Crystal record: NbRuIrCu (Pmmm)

This crystal was built from NbRuIrCo (Pmmm) by replacing Co by Cu.

Method
r2SCAN: meta-GGA DFT (our DFT code), gave the structure
HSE06: hybrid DFT (our DFT code), relaxed for itself

Computing times, on virtual CPUs of a shared AMD EPYC server
Method | k-points | One run
r2SCAN (our DFT code) | 9×9×9 | 30 s on 1 CPU
SCAN (VASP) | 9×9×9 | not given
mBEEF (VASP) | 9×9×9 | not given
HSEsol (our DFT code) | 7×7×7 | 46 s on 2 CPUs
HSE06 (our DFT code) | 7×7×7 | 47 s on 2 CPUs
One run is the wall time to compute the 4-atom cell from scratch, at fixed geometry with those k-points, plus any analysis of its bands, orbitals and charges, which differs between methods.

The plasma energy is the unscreened one, from the bands' slopes on the Fermi surface, which was sampled on a fine grid of its own, and not on the k-mesh. It is not the plasmon's energy, which is shifted by transitions between bands. Among metals that have been measured, Drude fits to optical data mostly come within 10% of such values for simple and noble metals. They are up to about 40% lower for transition metals and their compounds, and lower still for strongly correlated ones. The mean over directions is a root mean square. Spin-orbit coupling can matter with Ir: in tests on metals with 5d elements, it lowered the plasma energy by 5% typically and 17% at most. The resistivity is only the part that phonons cause in a perfect, ordered crystal, by the Boltzmann equation with harmonic phonons and no thermal expansion. In tests, half of 74 compounds measured 1.1 to 2 times r2SCAN's value, or 1.2 to 2.1 times PBEsol's, in part from their defects. A quarter measured more, carbides often several times as much, and a few about a third less than was computed. Spin-orbit coupling is left out, and can matter with Ir: in tests with Ta, W, Re, Ir and Pt, leaving it out put the resistivity 4 to 36% low. The mean over directions is the inverse of the mean conductivity, and is near a polycrystal's value. HSE06 tends to make a metal's bands too wide and its moments too large, so a GGA is often nearer to measurement.

Properties
Formation energy (eV/atom): r2SCAN gives −0.262, HSE06 gives −0.283
Volume per atom (Å³): r2SCAN gives 14.16, HSE06 gives 14.03
Resistivity from phonons at 300 K (mean over directions), in μΩ cm: r2SCAN gives 25.9
Drude plasma energy (mean over directions), in eV: r2SCAN gives 4.72

It has no band gap in r2SCAN, and the states at the Fermi level are mainly Ru d and Ir d. It has none in HSEsol or HSE06 either.

Stability
At 0 K, r2SCAN finds no imaginary vibration in a supercell of 256 atoms.

Structure
The crystal is orthorhombic (Pmmm). Its primitive cell in fractional coordinates:
a, b, c = 3.618, 3.916, 3.998 Å; α, β, γ = 90°, 90°, 90°
Cu 0 0.5 0.5
Nb 0 0 0
Ru 0.5 0.5 0
Ir 0.5 0 0.5